Relaxed structures from a DFT study of Si on Ta's site in LiTaO3 (R3c)

They can include metastable forms and reference structures, such as a clean host or a free molecule. Learned potentials proposed many of the starting structures, and made any amorphous part.

A periodic cell (Li38O114SiTa37, charge -1), relaxed in r2SCAN:
190
Lattice="7.706 10.3812 4.6005 12.8434 -1.483 -4.6005 -5.1374 11.8642 -4.6005" pbc="T T T"
Li 7.705 10.384 -9.02
O 8.219 9.006 -7.387
O 6.261 10.627 -7.387
O 8.641 11.513 -7.386
Li 5.236 8.941 -6.834
Li 10.188 8.952 -6.834
Li 7.701 13.249 -6.836
Ta 10.279 5.926 -6.176
Ta 2.563 10.381 -6.175
Si 7.707 10.383 -6.175
Ta 10.279 14.836 -6.176
O 6.726 9.221 -5.268
O 9.202 10.114 -5.266
O 7.191 11.811 -5.265
O 12.201 3.016 -5.227
O 9.276 4.599 -5.226
O 6.787 5.728 -5.232
O 11.931 5.728 -5.228
O 9.627 7.437 -5.207
O 4.532 7.478 -5.242
O 1.565 9.052 -5.226
O 11.811 9.084 -5.239
O -0.919 10.174 -5.226
O 4.196 10.195 -5.204
O 1.915 11.916 -5.229
O 12.199 11.912 -5.233
O 4.137 13.506 -5.231
O 9.299 13.517 -5.205
O 6.78 14.585 -5.241
O 11.932 14.631 -5.228
O 9.627 16.368 -5.228
O 11.84 17.957 -5.225
Li 10.275 2.951 -4.562
Li 2.601 7.424 -4.571
Li 12.822 7.437 -4.571
Li 7.695 7.481 -4.65
Li 5.196 11.843 -4.64
Li 10.224 11.823 -4.645
Li -0.011 11.872 -4.561
Li 7.699 16.282 -4.571
Li 12.859 16.319 -4.562
Ta 12.863 4.449 -3.887
Ta 7.697 4.457 -3.88
Ta -0.01 8.88 -3.887
Ta 5.228 8.933 -3.946
Ta 10.2 8.959 -3.946
Ta 7.69 13.252 -3.947
Ta 12.841 13.335 -3.88
Ta 2.58 13.351 -3.879
Ta 10.264 17.814 -3.887
Ta 10.33 -0.04 -3.819
Ta -2.631 13.32 -3.818
Ta 15.421 17.865 -3.819
O 6.178 7.579 -2.962
O 10.899 10.46 -2.963
O 6.043 13.108 -2.962
O 8.65 -0.217 -2.907
O 5.776 1.529 -2.915
O 10.923 1.547 -2.933
O 3.567 3.122 -2.915
O 8.707 3.128 -2.927
O 13.843 3.119 -2.919
O 6.057 4.239 -2.923
O 11.205 4.252 -2.924
O 3.221 5.972 -2.927
O 8.359 5.974 -2.915
O 13.482 5.99 -2.928
O 1.014 7.577 -2.926
O 11.265 7.629 -2.937
O -1.652 8.699 -2.92
O 3.544 8.677 -2.939
O 8.622 8.7 -2.899
O 13.768 8.703 -2.926
O 0.647 10.418 -2.925
O 5.793 10.431 -2.899
O 16.064 10.428 -2.917
O -1.554 12.015 -2.93
O 3.564 12.022 -2.914
O 8.706 12.017 -2.899
O 13.851 12.026 -2.922
O 0.924 13.142 -2.928
O 16.339 13.138 -2.915
O 11.198 13.152 -2.914
O 8.311 14.842 -2.939
O -1.945 14.865 -2.908
O 3.211 14.882 -2.924
O 13.488 14.876 -2.929
O 1.004 16.481 -2.914
O 6.13 16.472 -2.925
O 11.267 16.478 -2.923
O 16.414 16.499 -2.906
O 3.488 17.597 -2.917
O 8.623 17.581 -2.927
O 13.751 17.585 -2.932
O 10.927 19.328 -2.92
Li 7.709 1.48 -2.269
Li 0.012 5.935 -2.263
Li 5.149 5.94 -2.281
Li 15.404 5.94 -2.263
Li 10.285 5.959 -2.289
Li 2.588 10.358 -2.29
Li 7.706 10.381 -2.269
Li 12.83 10.387 -2.28
Li -0.003 14.828 -2.269
Li 5.138 14.815 -2.28
Li 10.246 14.825 -2.29
Li 15.413 14.834 -2.27
Li 7.703 19.268 -2.263
Ta 5.122 2.948 -1.56
Ta -0.008 2.958 -1.572
Ta 10.274 2.975 -1.593
Ta 2.602 7.441 -1.608
Ta 7.708 7.415 -1.589
Ta 12.805 7.43 -1.608
Ta 17.992 7.411 -1.571
Ta 0.009 11.86 -1.593
Ta 5.138 11.863 -1.588
Ta 10.275 11.865 -1.589
Ta 15.436 11.858 -1.56
Ta 2.563 16.336 -1.56
Ta 7.713 16.272 -1.608
Ta 12.837 16.307 -1.593
Ta 5.137 20.774 -1.572
O 1.911 0.048 -0.598
O 4.113 1.653 -0.599
O 1.616 2.74 -0.571
O 6.782 2.76 -0.62
O 4.493 4.498 -0.616
O 9.631 4.498 -0.621
O 1.581 6.11 -0.625
O 6.701 6.092 -0.626
O 11.832 6.096 -0.627
O 4.233 7.216 -0.621
O 9.353 7.21 -0.621
O 14.47 7.213 -0.626
O 7.063 8.943 -0.613
O 17.371 8.928 -0.572
O 1.934 8.953 -0.629
O 12.187 8.957 -0.622
O 4.138 10.543 -0.619
O 9.277 10.543 -0.612
O 14.411 10.541 -0.614
O 19.555 10.529 -0.597
O 17.064 11.634 -0.6
O 1.649 11.659 -0.62
O 6.784 11.661 -0.613
O 11.927 11.656 -0.627
O 4.495 13.4 -0.627
O 9.632 13.394 -0.621
O 14.771 13.392 -0.62
O 1.57 14.994 -0.618
O 6.703 14.974 -0.619
O 11.842 14.99 -0.619
O 4.219 16.108 -0.616
O 9.357 16.098 -0.628
O 7.071 17.825 -0.627
O 1.946 17.86 -0.601
O 4.135 19.477 -0.571
O 1.656 20.568 -0.598
Li 2.569 4.443 0.036
Li 7.704 4.447 0.04
Li 5.142 8.903 0.037
Li 10.269 8.898 0.037
Li 15.418 8.901 0.035
Li 7.711 13.341 0.037
Li 12.847 13.345 0.039
Li 2.57 13.35 0.04
Li 5.133 17.799 0.036
Ta 5.14 5.934 0.718
Ta 10.271 5.935 0.719
Ta 2.573 10.383 0.719
Ta 7.706 10.381 0.723
Ta 12.84 10.381 0.719
Ta 5.139 14.828 0.719
Ta 10.275 14.826 0.719
O 3.491 5.729 1.675
O 5.79 7.463 1.689
O 10.909 7.465 1.69
O 3.578 9.068 1.692
O 8.706 9.057 1.69
O 13.844 9.058 1.675
O 6.059 10.18 1.689
O 11.193 10.183 1.69
O 8.355 11.91 1.688
O 6.136 13.501 1.69
O 8.632 14.615 1.691
O 5.785 16.361 1.674
Li 7.709 7.414 2.368
Li 5.136 11.861 2.369
Li 10.273 11.867 2.369

A periodic cell (Li38O114SiTa37, charge +1), relaxed in r2SCAN:
190
Lattice="7.706 10.3812 4.6005 12.8434 -1.483 -4.6005 -5.1374 11.8642 -4.6005" pbc="T T T"
O 8.272 9.111 -7.585
O 8.626 11.626 -7.453
O 6.215 10.602 -7.419
Li 5.109 8.918 -6.972
Li 10.193 8.889 -6.933
Li 7.697 13.371 -6.862
Si 7.645 10.628 -6.475
Ta 10.28 5.918 -6.191
Ta 2.586 10.378 -6.186
Ta 10.292 14.848 -6.185
O 7.145 11.923 -5.393
O 11.708 9.135 -5.251
O 7.399 9.366 -5.259
O 4.307 10.153 -5.263
O 6.782 14.627 -5.257
O 12.193 3.02 -5.226
O 9.276 4.601 -5.235
O 6.816 5.733 -5.236
O 11.937 5.731 -5.232
O 9.64 7.441 -5.204
O 4.643 7.553 -5.248
O 1.608 9.06 -5.208
O 8.815 9.981 -5.23
O -0.901 10.174 -5.239
O 1.949 11.899 -5.226
O 12.197 11.942 -5.233
O 4.134 13.504 -5.224
O 9.315 13.526 -5.217
O 11.94 14.651 -5.226
O 9.639 16.381 -5.23
O 11.848 17.959 -5.225
Li 5.217 11.846 -4.672
Li 10.268 2.962 -4.573
Li 2.567 7.385 -4.605
Li 7.743 7.404 -4.577
Li 12.83 7.438 -4.589
Li 0.013 11.862 -4.583
Li 7.709 16.288 -4.571
Li 12.882 16.342 -4.577
Li 10.339 12.007 -4.452
Ta 7.683 13.271 -3.98
Ta 10.298 0.018 -3.883
Ta 7.707 4.449 -3.88
Ta 12.815 4.446 -3.862
Ta 10.272 8.821 -3.852
Ta -0.007 8.882 -3.896
Ta -2.578 13.357 -3.891
Ta 2.579 13.355 -3.875
Ta 12.865 13.364 -3.894
Ta 10.284 17.786 -3.879
Ta 15.44 17.903 -3.856
Ta 5.026 8.928 -3.813
O 3.213 6.02 -2.953
O 6.159 7.624 -2.982
O 10.86 10.45 -3.011
O 6.04 13.096 -2.989
O 8.304 14.851 -2.964
O 8.664 -0.214 -2.914
O 5.773 1.53 -2.931
O 10.918 1.56 -2.95
O 3.571 3.133 -2.935
O 8.703 3.12 -2.928
O 13.837 3.138 -2.911
O 6.057 4.244 -2.929
O 11.171 4.262 -2.925
O 8.345 5.982 -2.926
O 13.48 5.982 -2.918
O 1.006 7.575 -2.915
O 11.256 7.56 -2.907
O -1.645 8.694 -2.93
O 3.452 8.742 -2.9
O 8.631 8.686 -2.891
O 13.738 8.685 -2.944
O 0.612 10.426 -2.914
O 5.798 10.433 -2.943
O 16.049 10.428 -2.93
O -1.606 12.027 -2.922
O 3.544 12.013 -2.913
O 8.716 12.031 -2.947
O 13.852 12.034 -2.928
O 0.903 13.138 -2.938
O 11.211 13.148 -2.934
O 16.338 13.136 -2.927
O -1.931 14.885 -2.933
O 3.205 14.882 -2.928
O 13.511 14.904 -2.927
O 1.005 16.491 -2.928
O 6.126 16.475 -2.925
O 11.292 16.49 -2.903
O 16.425 16.544 -2.906
O 3.487 17.604 -2.925
O 8.633 17.582 -2.937
O 13.779 17.634 -2.928
O 10.925 19.33 -2.933
Li 7.704 1.476 -2.268
Li -0.014 5.927 -2.276
Li 5.138 5.945 -2.291
Li 15.415 5.93 -2.274
Li 7.709 10.383 -2.319
Li 12.823 10.385 -2.299
Li 0.008 14.845 -2.28
Li 5.137 14.816 -2.298
Li 10.254 14.825 -2.301
Li 15.44 14.851 -2.283
Li 7.715 19.267 -2.269
Li 10.255 5.92 -2.239
Li 2.512 10.414 -2.228
Ta -0.01 2.975 -1.593
Ta 5.134 2.971 -1.584
Ta 10.258 2.971 -1.578
Ta 7.703 7.422 -1.578
Ta 12.879 7.407 -1.56
Ta 17.978 7.412 -1.594
Ta -0.024 11.889 -1.609
Ta 5.133 11.873 -1.6
Ta 10.265 11.864 -1.589
Ta 15.414 11.869 -1.585
Ta 7.709 16.269 -1.622
Ta 12.887 16.321 -1.6
Ta 2.568 16.357 -1.569
Ta 5.154 20.776 -1.596
Ta 2.525 7.374 -1.544
O 6.682 6.09 -0.651
O 11.927 11.634 -0.659
O 9.36 16.084 -0.654
O 1.656 20.56 -0.663
O 1.935 0.07 -0.643
O 4.123 1.654 -0.608
O 6.777 2.75 -0.629
O 1.624 2.761 -0.603
O 4.483 4.498 -0.631
O 9.622 4.506 -0.627
O 1.565 6.059 -0.608
O 11.846 6.096 -0.619
O 4.21 7.219 -0.646
O 9.345 7.21 -0.622
O 14.512 7.227 -0.62
O 1.912 8.934 -0.621
O 7.047 8.945 -0.62
O 12.202 8.942 -0.631
O 17.371 8.935 -0.586
O 9.269 10.545 -0.634
O 14.424 10.537 -0.621
O 19.561 10.536 -0.618
O 4.115 10.55 -0.635
O 1.601 11.642 -0.621
O 17.066 11.64 -0.619
O 6.778 11.66 -0.639
O 4.494 13.402 -0.643
O 9.649 13.4 -0.63
O 14.767 13.394 -0.626
O 1.572 15.003 -0.626
O 6.701 14.976 -0.63
O 11.864 15.044 -0.611
O 4.219 16.115 -0.624
O 7.092 17.832 -0.637
O 1.95 17.872 -0.612
O 4.152 19.478 -0.605
Li 2.566 4.434 0.049
Li 7.696 4.448 0.033
Li 5.124 8.908 0.032
Li 10.273 8.902 0.029
Li 15.441 8.904 0.044
Li 2.562 13.344 0.017
Li 7.711 13.342 0.016
Li 12.837 13.348 0.021
Li 5.143 17.808 0.017
Ta 5.135 5.936 0.706
Ta 10.274 5.938 0.721
Ta 2.561 10.382 0.716
Ta 7.696 10.386 0.71
Ta 12.855 10.378 0.707
Ta 5.134 14.833 0.702
Ta 10.277 14.844 0.711
O 3.485 5.735 1.66
O 5.774 7.473 1.658
O 10.92 7.47 1.674
O 3.562 9.065 1.681
O 8.712 9.074 1.673
O 13.872 9.066 1.687
O 6.049 10.186 1.669
O 11.206 10.181 1.664
O 8.343 11.923 1.666
O 6.136 13.513 1.678
O 8.636 14.632 1.678
O 5.776 16.365 1.667
Li 7.701 7.43 2.341
Li 5.131 11.865 2.327
Li 10.269 11.866 2.32
Li 7.728 10.354 4.548

A periodic cell (Li38O114SiTa37, charge +3), relaxed in r2SCAN:
190
Lattice="7.706 10.3812 4.6005 12.8434 -1.483 -4.6005 -5.1374 11.8642 -4.6005" pbc="T T T"
O 8.581 11.673 -7.616
O 8.353 8.973 -7.501
O 6.156 10.492 -7.514
Si 7.718 10.404 -7.181
Li 5.046 8.889 -6.982
Li 10.268 8.9 -6.865
Li 7.727 13.338 -6.834
Ta 10.275 5.96 -6.175
Ta 2.586 10.361 -6.184
Ta 10.266 14.834 -6.181
O 7.797 10.461 -5.369
O 4.307 10.135 -5.258
O 12.173 3.024 -5.213
O 9.275 4.624 -5.216
O 6.814 5.72 -5.219
O 11.907 5.74 -5.199
O 9.604 7.506 -5.23
O 4.642 7.556 -5.24
O 1.601 9.058 -5.188
O 11.7 9.151 -5.245
O -0.895 10.177 -5.224
O 9.264 10.391 -5.216
O 7.169 11.813 -5.236
O 1.951 11.894 -5.216
O 12.192 11.951 -5.222
O 4.134 13.476 -5.212
O 9.286 13.522 -5.189
O 6.79 14.493 -5.227
O 11.924 14.638 -5.222
O 9.619 16.366 -5.217
O 11.838 17.941 -5.218
Li 10.276 2.989 -4.613
Li 12.828 7.419 -4.555
Li 5.166 11.81 -4.571
Li 0.026 11.854 -4.594
Li 7.684 16.298 -4.612
Li 12.819 16.311 -4.595
Li 2.492 7.379 -4.55
Li 10.299 11.955 -4.526
Li 7.803 7.253 -4.442
Ta 10.246 0.051 -3.959
Ta -2.5 13.365 -3.977
Ta 15.39 17.741 -3.968
Ta 7.726 4.418 -3.885
Ta 12.811 4.442 -3.851
Ta 0.001 8.917 -3.859
Ta 2.563 13.336 -3.887
Ta 12.844 13.376 -3.885
Ta 10.263 17.77 -3.87
Ta 4.948 8.908 -3.778
Ta 10.278 8.862 -3.829
Ta 7.773 13.394 -3.807
O 6.149 7.632 -3.003
O 8.572 8.711 -2.975
O 5.79 10.427 -2.981
O 8.673 -0.232 -2.913
O 5.789 1.529 -2.917
O 10.934 1.5 -2.92
O 3.583 3.14 -2.929
O 8.717 3.098 -2.916
O 13.825 3.131 -2.889
O 6.065 4.249 -2.923
O 11.183 4.227 -2.891
O 3.204 6.028 -2.938
O 8.342 5.978 -2.928
O 13.467 5.983 -2.919
O 0.988 7.573 -2.903
O 11.244 7.57 -2.897
O -1.643 8.71 -2.902
O 13.739 8.685 -2.931
O 3.387 8.756 -2.859
O 0.623 10.445 -2.897
O 10.905 10.43 -2.925
O 16.047 10.431 -2.93
O -1.59 12.037 -2.944
O 3.558 12.015 -2.911
O 8.718 12.015 -2.898
O 13.842 12.035 -2.92
O 0.905 13.149 -2.927
O 6.079 13.119 -2.941
O 16.337 13.137 -2.921
O 11.207 13.152 -2.91
O -1.961 14.874 -2.931
O 3.217 14.867 -2.915
O 8.391 14.895 -2.885
O 13.505 14.905 -2.92
O 1.007 16.486 -2.935
O 6.157 16.467 -2.932
O 11.293 16.494 -2.895
O 16.417 16.514 -2.923
O 3.486 17.585 -2.938
O 8.622 17.599 -2.908
O 13.785 17.63 -2.922
O 10.903 19.324 -2.931
Li 7.709 1.45 -2.263
Li -0.034 5.93 -2.292
Li 15.412 5.922 -2.253
Li 5.132 5.961 -2.286
Li 7.683 10.387 -2.334
Li 12.828 10.372 -2.281
Li 5.163 14.819 -2.279
Li 15.441 14.84 -2.269
Li -0.01 14.857 -2.269
Li 7.709 19.296 -2.275
Li 10.268 5.9 -2.234
Li 2.498 10.44 -2.194
Li 10.312 14.859 -2.215
Ta 10.268 2.924 -1.576
Ta -0.003 3.002 -1.586
Ta 5.168 2.998 -1.609
Ta 7.7 7.415 -1.588
Ta 12.874 7.41 -1.558
Ta 17.959 7.396 -1.585
Ta -0.032 11.909 -1.592
Ta 5.122 11.875 -1.59
Ta 10.297 11.869 -1.568
Ta 15.381 11.863 -1.61
Ta 2.584 16.285 -1.61
Ta 12.891 16.324 -1.586
Ta 7.694 16.353 -1.554
Ta 5.167 20.753 -1.593
Ta 2.502 7.365 -1.521
O 1.933 0.056 -0.665
O 6.672 6.109 -0.661
O 4.153 1.641 -0.633
O 1.648 2.782 -0.636
O 6.793 2.756 -0.623
O 4.487 4.491 -0.623
O 9.653 4.469 -0.617
O 1.548 6.043 -0.592
O 11.836 6.091 -0.626
O 4.192 7.21 -0.635
O 9.335 7.208 -0.629
O 14.506 7.209 -0.62
O 1.896 8.928 -0.594
O 7.041 8.945 -0.634
O 12.215 8.941 -0.615
O 17.339 8.928 -0.608
O 4.122 10.546 -0.625
O 9.294 10.536 -0.614
O 14.43 10.536 -0.616
O 19.55 10.539 -0.648
O 1.601 11.642 -0.618
O 6.784 11.663 -0.638
O 11.942 11.653 -0.621
O 17.061 11.661 -0.619
O 4.5 13.397 -0.633
O 9.652 13.4 -0.606
O 14.773 13.392 -0.621
O 1.566 15.001 -0.623
O 6.695 15.005 -0.627
O 11.849 15.049 -0.609
O 4.212 16.119 -0.621
O 9.347 16.113 -0.615
O 1.919 17.844 -0.623
O 7.055 17.867 -0.605
O 4.156 19.455 -0.601
O 1.655 20.565 -0.646
Li 2.562 4.437 0.049
Li 7.706 4.46 0.012
Li 5.111 8.887 0.044
Li 10.305 8.889 0.033
Li 15.429 8.88 0.047
Li 2.562 13.339 0.017
Li 7.702 13.377 0.024
Li 12.835 13.36 0.016
Li 5.139 17.808 0.056
Ta 5.119 5.929 0.713
Ta 10.282 5.917 0.713
Ta 2.552 10.38 0.721
Ta 7.704 10.386 0.651
Ta 12.866 10.38 0.719
Ta 5.136 14.849 0.72
Ta 10.279 14.848 0.725
O 3.48 5.724 1.679
O 5.768 7.469 1.656
O 10.911 7.462 1.667
O 3.573 9.067 1.678
O 8.688 9.096 1.717
O 13.878 9.066 1.702
O 6.103 10.177 1.718
O 11.214 10.163 1.667
O 8.324 11.878 1.719
O 6.148 13.526 1.666
O 8.628 14.631 1.676
O 5.761 16.383 1.684
Li 7.699 7.425 2.201
Li 5.148 11.87 2.231
Li 10.278 11.864 2.225
Li 7.714 10.387 3.477

A periodic cell (Li38O114SiTa37, atomic moments summing to 0.9 μB), relaxed in r2SCAN:
190
Lattice="7.706 10.3812 4.6005 12.8434 -1.483 -4.6005 -5.1374 11.8642 -4.6005" pbc="T T T"
Li 7.707 10.37 -9.099
O 8.23 9.035 -7.452
O 6.257 10.622 -7.399
O 8.634 11.541 -7.397
Li 5.174 8.918 -6.908
Li 10.192 8.916 -6.859
Li 7.695 13.294 -6.84
Si 7.679 10.471 -6.283
Ta 10.28 5.924 -6.183
Ta 2.569 10.383 -6.183
Ta 10.283 14.838 -6.178
O 4.593 7.518 -5.26
O 6.844 9.268 -5.287
O 9.096 10.124 -5.278
O 7.165 11.868 -5.311
O 12.201 3.022 -5.226
O 9.279 4.604 -5.227
O 6.805 5.73 -5.236
O 11.934 5.735 -5.228
O 9.629 7.451 -5.217
O 1.586 9.057 -5.219
O 11.761 9.113 -5.249
O -0.911 10.177 -5.231
O 4.242 10.184 -5.236
O 1.93 11.911 -5.227
O 12.193 11.924 -5.233
O 4.135 13.508 -5.229
O 9.304 13.524 -5.206
O 6.78 14.609 -5.244
O 11.935 14.641 -5.228
O 9.633 16.376 -5.231
O 11.844 17.959 -5.226
Li 7.706 7.461 -4.66
Li 5.201 11.856 -4.655
Li 10.273 2.957 -4.566
Li 2.606 7.415 -4.589
Li 12.83 7.441 -4.586
Li -0.005 11.872 -4.572
Li 10.234 11.854 -4.581
Li 7.705 16.289 -4.569
Li 12.869 16.327 -4.572
Ta 7.684 13.261 -3.958
Ta 12.84 4.45 -3.876
Ta 7.703 4.457 -3.877
Ta -0.006 8.884 -3.892
Ta 5.147 8.941 -3.887
Ta 10.245 8.885 -3.892
Ta 12.844 13.341 -3.887
Ta 2.582 13.354 -3.879
Ta 10.279 17.795 -3.88
Ta 10.321 -0.015 -3.842
Ta -2.615 13.331 -3.841
Ta 15.43 17.874 -3.836
O 6.18 7.603 -2.98
O 10.887 10.453 -2.98
O 6.039 13.113 -2.968
O 8.658 -0.214 -2.911
O 5.775 1.531 -2.92
O 10.923 1.556 -2.938
O 3.57 3.13 -2.921
O 8.708 3.128 -2.926
O 13.839 3.13 -2.916
O 6.059 4.244 -2.924
O 11.192 4.259 -2.923
O 3.223 5.995 -2.939
O 8.358 5.982 -2.921
O 13.482 5.988 -2.926
O 1.018 7.581 -2.924
O 11.259 7.601 -2.93
O -1.647 8.7 -2.924
O 3.526 8.705 -2.935
O 8.625 8.709 -2.904
O 13.753 8.693 -2.939
O 0.636 10.423 -2.92
O 5.805 10.438 -2.912
O 16.059 10.428 -2.922
O -1.569 12.017 -2.932
O 3.561 12.02 -2.917
O 8.709 12.024 -2.915
O 13.853 12.03 -2.924
O 0.916 13.144 -2.931
O 16.341 13.139 -2.916
O 11.202 13.152 -2.919
O 8.31 14.85 -2.946
O -1.943 14.871 -2.914
O 3.211 14.883 -2.926
O 13.496 14.883 -2.929
O 1.007 16.487 -2.923
O 6.13 16.479 -2.926
O 11.277 16.478 -2.913
O 16.419 16.512 -2.908
O 3.49 17.601 -2.922
O 8.63 17.586 -2.932
O 13.756 17.596 -2.945
O 10.929 19.329 -2.927
Li 7.708 1.482 -2.27
Li 0.005 5.936 -2.268
Li 5.15 5.947 -2.288
Li 10.274 5.941 -2.265
Li 15.412 5.936 -2.269
Li 2.563 10.38 -2.27
Li 7.713 10.39 -2.264
Li 12.83 10.387 -2.288
Li -0.001 14.839 -2.275
Li 5.139 14.822 -2.285
Li 10.249 14.825 -2.292
Li 15.424 14.838 -2.275
Li 7.708 19.27 -2.265
Ta -0.008 2.967 -1.58
Ta 5.125 2.958 -1.567
Ta 10.27 2.977 -1.586
Ta 2.57 7.41 -1.581
Ta 7.708 7.421 -1.59
Ta 12.853 7.42 -1.579
Ta 17.99 7.413 -1.581
Ta 0.001 11.877 -1.604
Ta 5.14 11.874 -1.591
Ta 10.272 11.868 -1.592
Ta 15.429 11.864 -1.568
Ta 2.565 16.341 -1.564
Ta 7.715 16.272 -1.614
Ta 12.866 16.308 -1.601
Ta 5.144 20.777 -1.58
O 1.918 0.056 -0.612
O 4.111 1.658 -0.6
O 1.616 2.747 -0.577
O 6.779 2.758 -0.622
O 4.491 4.502 -0.623
O 9.629 4.505 -0.625
O 1.579 6.095 -0.618
O 6.697 6.099 -0.639
O 11.842 6.1 -0.627
O 4.227 7.22 -0.634
O 9.353 7.215 -0.627
O 14.493 7.224 -0.622
O 1.931 8.949 -0.633
O 7.061 8.949 -0.619
O 17.375 8.932 -0.576
O 12.195 8.951 -0.629
O 9.274 10.547 -0.621
O 14.416 10.541 -0.618
O 19.558 10.534 -0.605
O 4.129 10.55 -0.627
O 11.928 11.649 -0.638
O 17.066 11.636 -0.604
O 1.628 11.656 -0.618
O 6.783 11.665 -0.62
O 4.494 13.403 -0.629
O 9.642 13.398 -0.624
O 14.773 13.395 -0.621
O 1.569 14.998 -0.623
O 6.703 14.98 -0.622
O 11.853 15.016 -0.614
O 4.22 16.112 -0.619
O 9.361 16.098 -0.637
O 7.083 17.83 -0.63
O 1.948 17.863 -0.612
O 4.143 19.478 -0.584
O 1.657 20.569 -0.622
Li 2.57 4.439 0.043
Li 7.702 4.452 0.034
Li 5.138 8.909 0.032
Li 10.272 8.903 0.034
Li 15.432 8.907 0.039
Li 7.713 13.345 0.03
Li 12.845 13.348 0.033
Li 2.567 13.351 0.035
Li 5.141 17.803 0.027
Ta 5.139 5.937 0.713
Ta 10.272 5.939 0.72
Ta 2.571 10.385 0.717
Ta 7.705 10.384 0.721
Ta 12.846 10.385 0.713
Ta 5.139 14.833 0.714
Ta 10.278 14.835 0.716
O 3.491 5.732 1.668
O 5.786 7.468 1.676
O 10.914 7.47 1.683
O 3.571 9.069 1.687
O 8.709 9.064 1.684
O 13.857 9.062 1.677
O 6.055 10.184 1.68
O 11.199 10.184 1.68
O 8.352 11.918 1.681
O 6.138 13.509 1.687
O 8.637 14.625 1.688
O 5.784 16.365 1.673
Li 7.708 7.419 2.355
Li 5.135 11.864 2.354
Li 10.273 11.87 2.352
